Relaxed structures: La3YO6

Biaxial strain was applied to La3YO6 in the (0001) plane. Positive strain is tensile. Indices refer to the conventional cell of the ordered crystal (R-3). The atoms and the rest of the lattice relaxed, so that the only stress is the imposed one.

La3YO6 (R-3), -1% biaxial strain in the (0001) plane, relaxed in PBE (VASP):
{"group": "R-3", "cell": {"a": 10.064, "c": 11.983}, "sites": [["La", "18f", 0.0383, 0.773, 0.7109], ["O", "18f", 0.0273, 0.8428, 0.3773], ["O", "18f", 0.0292, 0.8168, 0.9056], ["Y", "3a", 0, 0, 0], ["Y", "3b", 0, 0, 0.5]]}

La3YO6 (R-3), -2% biaxial strain in the (0001) plane, relaxed in PBE (VASP):
{"group": "R-3", "cell": {"a": 9.962, "c": 12.128}, "sites": [["La", "18f", 0.0382, 0.7735, 0.7125], ["O", "18f", 0.027, 0.815, 0.9056], ["O", "18f", 0.0274, 0.8431, 0.3773], ["Y", "3a", 0, 0, 0], ["Y", "3b", 0, 0, 0.5]]}

La3YO6 (R-3), -3% biaxial strain in the (0001) plane, relaxed in PBE (VASP):
{"group": "R-3", "cell": {"a": 9.861, "c": 12.272}, "sites": [["La", "18f", 0.0382, 0.264, 0.7141], ["O", "18f", 0.0246, 0.2115, 0.9058], ["O", "18f", 0.0275, 0.1842, 0.3774], ["Y", "3a", 0, 0, 0], ["Y", "3b", 0, 0, 0.5]]}

La3YO6 (R-3), -3% biaxial strain in the (0001) plane, other dimensions held, relaxed in PBE (VASP):
{"group": "R-3", "cell": {"a": 9.861, "c": 11.837}, "sites": [["La", "18f", 0.0385, 0.7735, 0.7116], ["O", "18f", 0.0242, 0.8135, 0.9054], ["O", "18f", 0.0277, 0.8429, 0.3773], ["Y", "3a", 0, 0, 0], ["Y", "3b", 0, 0, 0.5]]}
